Relaxed structures: LiP

In LiP, one P atom in 32 (4-fold site) was replaced by Sn or Te. All runs used one cell of 64 atoms, in which the atoms and the lattice relaxed.

Sn substituting for P (4-fold site) in LiP (P21/c), 1 in 32, spin-polarized, relaxed in r2SCAN:
64
Lattice="4.818 0.0509 -9.069 6.4442 -0.0261 9.1463 -5.6536 -9.9625 0.0064" pbc="T T T"
Li 2.847 -3.01 -7.492
P 2.186 -5.379 -7.099
P -0.502 -8.083 -6.281
Li 4.429 -0.536 -6.024
P 1.244 -9.183 -5.476
P 1.224 -4.128 -5.53
Li 1.299 -6.633 -4.943
Li -2.115 -8.283 -4.263
Li 3.495 -8.238 -4.177
Li 3.503 -3.247 -4.219
P 3.555 -5.73 -3.475
P 3.6 -0.766 -3.481
Li 0.368 -4.396 -2.981
Li 0.351 -9.385 -2.946
Li 5.975 -4.394 -2.938
P -0.408 -6.946 -2.593
P 5.205 -6.926 -2.627
P 5.247 -1.941 -2.604
P -2.885 -9.422 -1.881
P 2.76 -4.413 -1.857
P 2.756 -9.396 -1.829
Li 1.987 -6.887 -1.553
Li 2.028 -1.91 -1.538
Li 7.659 -1.867 -1.513
P -1.246 -8.233 -0.983
P 4.425 -8.22 -0.974
P -1.183 -3.252 -1.029
P 4.417 -3.221 -0.991
Li 4.334 -5.694 -0.318
Li -1.194 -5.742 -0.24
Li 4.488 -0.763 -0.219
Li 10.07 -0.755 -0.204
Li -4.465 -9.384 0.203
Li 1.125 -9.156 0.347
Li 1.131 -4.199 0.32
Li 6.726 -4.014 0.271
Sn 6.711 -6.663 0.921
P 1.197 -6.691 1.079
P 1.218 -1.744 1.085
P 6.805 -1.67 1.111
Li 3.597 -8.035 1.632
Li 3.605 -3.057 1.618
Li -1.974 -8.075 1.68
P 2.871 -0.541 1.936
P 2.851 -5.507 1.95
P 8.479 -0.521 1.962
P 0.375 -7.981 2.704
P 0.4 -3.001 2.716
P 6.003 -3.017 2.714
Li -0.329 -5.518 3.022
Li 5.271 -0.573 3.053
Li 5.185 -5.542 3.193
P 2.01 -9.175 3.579
P 2.046 -4.204 3.571
Li 2.083 -6.687 4.274
Li 2.102 -1.715 4.314
Li 7.73 -1.693 4.319
Li 4.35 -3.278 4.904
P 4.406 -0.805 5.628
P 4.4 -5.783 5.657
Li 1.138 -9.417 6.138
P 6.071 -1.968 6.5
Li 2.843 -6.971 7.303
P 3.598 -4.443 7.255

Sn substituting for P (4-fold site) in LiP (P21/c), 1 in 32, spin-polarized, relaxed in PBEsol (doubtful):
64
Lattice="4.7857 0.0472 -8.9345 6.3439 -0.0269 8.9802 -5.5832 -9.9049 0.0197" pbc="T T T"
Li 2.818 -2.979 -7.372
P 2.171 -5.344 -7.012
P -0.47 -8.032 -6.166
Li 4.409 -0.521 -5.936
P 1.269 -9.156 -5.364
P 1.252 -4.102 -5.418
Li 1.296 -6.601 -4.854
Li -2.088 -8.229 -4.201
Li 3.476 -3.225 -4.165
Li 3.466 -8.191 -4.135
P 3.503 -5.694 -3.455
P 3.552 -0.755 -3.46
Li 0.352 -9.353 -2.894
Li 0.365 -4.385 -2.939
Li 5.911 -4.389 -2.884
P -0.375 -6.909 -2.6
P 5.164 -6.89 -2.605
P 5.205 -1.935 -2.581
P -2.841 -9.365 -1.831
P 2.725 -9.349 -1.796
P 2.721 -4.389 -1.822
Li 1.979 -6.86 -1.542
Li 2.015 -1.904 -1.519
Li 7.586 -1.88 -1.502
P -1.178 -8.174 -0.965
P -1.139 -3.235 -0.984
P 4.387 -3.2 -0.955
P 4.399 -8.168 -0.938
Li 4.274 -5.652 -0.291
Li -1.17 -5.719 -0.222
Li 4.441 -0.75 -0.214
Li 9.977 -0.755 -0.212
Li -4.409 -9.325 0.212
Li 1.113 -9.107 0.32
Li 1.105 -4.18 0.298
Li 6.658 -4.023 0.284
Sn 6.613 -6.655 0.831
P 1.148 -6.657 1.029
P 1.17 -1.747 1.04
P 6.702 -1.667 1.05
Li -2.002 -8.011 1.641
Li 3.559 -7.97 1.607
Li 3.548 -3.035 1.592
P 2.809 -5.475 1.904
P 2.839 -0.55 1.882
P 8.383 -0.512 1.896
P 0.341 -7.935 2.668
P 0.366 -2.982 2.692
P 5.916 -2.989 2.674
Li -0.336 -5.477 2.972
Li 5.203 -0.552 2.986
Li 5.154 -5.496 3.055
P 1.991 -9.125 3.537
P 2.021 -4.187 3.537
Li 2.052 -6.65 4.212
Li 7.64 -1.679 4.245
Li 2.07 -1.719 4.259
Li 4.284 -3.261 4.788
P 4.315 -5.738 5.505
P 4.319 -0.798 5.499
Li 1.11 -9.37 6.04
P 5.996 -1.964 6.364
P 3.532 -4.435 7.139
Li 2.821 -6.949 7.168

Te substituting for P (4-fold site) in LiP (P21/c), 1 in 32, spin-polarized, relaxed in r2SCAN (doubtful: the result may have an error that comes from the set-up or the analysis):
64
Lattice="4.8665 0.1034 -9.1361 6.3861 -0.0673 9.1485 -5.6591 -9.9823 0.0925" pbc="T T T"
Li 2.866 -2.912 -7.623
P 2.216 -5.288 -7.128
P -0.589 -8.187 -6.064
Li 4.374 -0.579 -5.989
P 1.244 -9.154 -5.454
P 1.214 -4.132 -5.549
Li 1.249 -6.653 -4.839
Li 3.505 -8.231 -4.175
Li 3.509 -3.254 -4.234
Li -2.158 -8.321 -4.104
P 3.573 -5.734 -3.484
P 3.581 -0.783 -3.47
Li 5.979 -4.378 -2.996
Li 0.325 -9.363 -2.927
Li 0.375 -4.373 -2.939
P 5.221 -6.921 -2.618
P 5.242 -1.946 -2.633
P -0.38 -6.922 -2.53
P 2.767 -4.419 -1.871
P -2.865 -9.425 -1.772
P 2.759 -9.391 -1.814
Li 7.666 -1.831 -1.594
Li 2.007 -6.888 -1.512
Li 2.04 -1.894 -1.52
P 4.409 -8.194 -0.96
P -1.159 -3.22 -1.039
P 4.418 -3.226 -1.008
P -1.196 -8.251 -0.925
Li -1.171 -5.741 -0.262
Li 4.305 -5.673 -0.263
Li 10.082 -0.72 -0.276
Li 4.494 -0.77 -0.236
Li 6.732 -3.996 0.103
Li 1.132 -4.214 0.325
Li 1.125 -9.174 0.365
Li -4.535 -9.311 0.469
Te 6.79 -6.57 0.794
P 1.168 -6.717 1.116
P 1.186 -1.754 1.087
P 6.792 -1.69 1.074
Li 3.584 -3.072 1.604
Li -2.018 -8.088 1.699
Li 3.607 -8.074 1.665
P 2.838 -0.558 1.939
P 8.452 -0.516 1.922
P 2.832 -5.54 1.969
P 0.342 -8.007 2.749
P 0.372 -3.038 2.716
P 5.98 -3.02 2.681
Li 5.252 -0.579 3.032
Li 5.215 -5.672 3.118
Li -0.312 -5.574 3.108
P 1.969 -9.204 3.633
P 2.025 -4.224 3.581
Li 2.096 -6.716 4.29
Li 2.103 -1.729 4.312
Li 7.668 -1.709 4.315
Li 4.341 -3.31 4.89
P 4.38 -0.821 5.622
P 4.387 -5.821 5.675
Li 1.115 -9.449 6.234
P 6.051 -1.968 6.493
P 3.575 -4.424 7.228
Li 2.844 -6.965 7.356

Te substituting for P (4-fold site) in LiP (P21/c), 1 in 32, spin-polarized, relaxed in PBEsol (doubtful: the result may have an error that comes from the set-up or the analysis):
64
Lattice="4.8304 0.1044 -9.0079 6.2859 -0.0681 8.992 -5.5912 -9.9262 0.1068" pbc="T T T"
Li 2.837 -2.887 -7.488
P 2.215 -5.27 -7.035
P -0.561 -8.107 -5.98
Li 4.37 -0.555 -5.919
P 1.251 -9.119 -5.35
P 1.233 -4.116 -5.442
Li 1.247 -6.62 -4.746
Li 3.489 -3.225 -4.198
Li 3.477 -8.179 -4.137
Li -2.128 -8.26 -4.04
P 3.523 -5.692 -3.467
P 3.529 -0.764 -3.449
Li 0.314 -9.321 -2.878
Li 0.366 -4.354 -2.894
Li 5.909 -4.36 -2.944
P 5.179 -6.875 -2.597
P 5.198 -1.925 -2.615
P -0.358 -6.88 -2.511
P 2.72 -9.332 -1.785
P 2.728 -4.383 -1.845
P -2.837 -9.365 -1.723
Li 7.584 -1.827 -1.576
Li 1.998 -6.849 -1.501
Li 2.028 -1.89 -1.508
P -1.123 -3.194 -0.993
P 4.388 -3.197 -0.976
P -1.159 -8.186 -0.884
P 4.377 -8.139 -0.927
Li 4.254 -5.631 -0.26
Li 9.957 -0.714 -0.273
Li -1.16 -5.702 -0.236
Li 4.437 -0.754 -0.229
Li 6.682 -3.997 0.112
Li 1.109 -9.13 0.339
Li 1.112 -4.203 0.293
Li -4.489 -9.282 0.431
Te 6.685 -6.574 0.746
P 1.135 -1.762 1.044
P 6.689 -1.684 1.017
P 1.12 -6.692 1.071
Li 3.542 -8.017 1.639
Li 3.519 -3.053 1.571
Li -2.016 -8.039 1.689
P 2.795 -5.517 1.916
P 2.798 -0.566 1.889
P 8.357 -0.513 1.867
P 5.888 -3.011 2.632
P 0.316 -7.97 2.724
P 0.345 -3.033 2.694
Li 5.154 -5.608 3.042
Li 5.183 -0.569 2.968
Li -0.306 -5.54 3.062
P 2.012 -4.214 3.547
P 1.955 -9.157 3.604
Li 2.055 -6.681 4.242
Li 7.573 -1.703 4.241
Li 2.058 -1.736 4.27
Li 4.279 -3.283 4.785
P 4.305 -5.773 5.541
P 4.294 -0.809 5.499
Li 1.08 -9.402 6.139
P 5.973 -1.955 6.367
P 3.505 -4.401 7.116
Li 2.816 -6.932 7.218
